Computed properties of Cu5Cl4Br (I4/mmm)

Cu5Cl4Br was built from Ag5Cl4Br (I4/mmm; itself made from AgCl by substitution) by replacing Ag by Cu.

The DFT code relaxed the cell in PBEsol, with the DFT code's soft PAW datasets, plane waves to 420 eV, Gaussian smearing of 0.02 eV. That geometry also served for the hybrid PBEsol0. A copy was also relaxed with the machine-learned potential PET-OMat-S.

A machine-learned potential finds that this structure, once disturbed, distorts and gains at least 141 meV per atom. The formation energy's elemental references include the Br2 molecule.

data_Cu5Cl4Br
_symmetry_space_group_name_H-M 'I4/mmm'
_symmetry_Int_Tables_number 139
_cell_length_a 3.608
_cell_length_b 3.608
_cell_length_c 24.964
_cell_angle_alpha 90
_cell_angle_beta 90
_cell_angle_gamma 90
loop_
_atom_site_label
_atom_site_fract_x
_atom_site_fract_y
_atom_site_fract_z
Cl1 0 0 0.1038
Cl2 0 0 0.2983
Br1 0 0 0.5
Cu1 0 0 0
Cu2 0 0 0.3955
Cu3 0 0 0.2006

Method | Band gap (eV) | Formation energy (eV/atom) | Volume per atom (Å³) | Mean electronic permittivity
PBEsol | 0.29 | −0.237 | 16.25 | 7.57
PBEsol0 | 2.79 | n/a | n/a | n/a
PET-OMat-S | n/a | −0.316 | 17.31 | n/a

At 0 K, PBEsol finds it unstable, with imaginary vibration at the zone centre (down to 53i cm⁻¹).

Computing times, on virtual CPUs of a shared Intel Xeon (Granite Rapids) server
Method | k-points | One run
PBEsol | 8×8×8 | 88 s on 1 CPU
r2SCAN | 8×8×8 | 2.2 min on 1 CPU
PBEsol0 | 4×4×4 | 2.6 min on 4 CPUs
PET-OMat-S | n/a | under 1 s on 1 CPU
One run is the wall time to compute the 10-atom cell from scratch, at fixed geometry with those k-points, plus any analysis of its bands, orbitals and charges, which differs between methods.